Computed properties of Ga3AlAs2Bi2 (Cmm2)

This crystal was built from Ga3AlAs2Sb2 (Cmm2; itself made from GaAs by substitution) by replacing Sb by Bi.

We optimised the atoms and lattice with plane-wave r2SCAN in our DFT code, keeping the symmetry. For comparison we relaxed it with PBEsol (our DFT code).

Computing times, on virtual CPUs of a shared AMD EPYC server
Method | k-points | One run
r2SCAN (our DFT code) | 7×7×7 | 3 min on 1 CPU
PBEsol (our DFT code) | 7×7×7 | 88 s on 1 CPU
r2SCAN+rVV10 (our DFT code) | 7×7×7 | 2 min on 1 CPU
LAK (VASP) | 7×7×7 | not given
TASK (VASP) | 7×7×7 | not given
HSE06 (VASP) | 6×6×6 | not given
One run is the wall time to compute the 8-atom cell from scratch, at fixed geometry with those k-points, plus any analysis of its bands, orbitals and charges, which differs between methods. HSE06 (VASP) takes its exact exchange from every second k-point along each axis.

For the thermal conductivity, force constants were fitted to randomly displaced supercells, with k-meshes of their own, for the phonons' Boltzmann equation with three-phonon, four-phonon and isotope scattering. The crystal is perfect, ordered and at its 0 K volume, and conduction and scattering by electrons are left out. With r2SCAN or PBEsol, half of about 90 measured crystals came within a fifth and nine in ten within a factor of 2, not counting the softest and most anharmonic, for which no value is given. Where a gap was too narrow for Born charges, long-range dipole forces are left out, which in tests changed a value by up to about 10%. A random alloy can conduct several times less than an ordered one, and tens of times less if its masses differ widely. A learned potential lacks long-range dipole forces, and is typically 10 to 25% from DFT.

The crystal is orthorhombic (Cmm2). Its primitive cell in fractional coordinates:
a, b, c = 5.996, 5.996, 6.046 Å; α, β, γ = 90°, 90°, 89.99°
Al 0 0 0.5311
Ga 0 0.5 0.9757
Ga 0.5 0 0.9757
Ga 0.5 0.5 0.5192
As 0.2516 0.2516 0.7494
As 0.7484 0.7484 0.7494
Bi 0.2473 0.7527 0.2497
Bi 0.7527 0.2473 0.2497

Method | Formation energy (eV/atom) | Volume per atom (Å³) | Mean lattice thermal conductivity at 300 K (W/(m K)) | Bulk modulus (GPa)
r2SCAN | −0.192 | 27.16 | 14.0 | n/a
PBEsol | −0.079 | 26.98 | 9.7 | 53

It has no band gap in r2SCAN.

At 0 K, r2SCAN finds no imaginary vibration at the zone centre.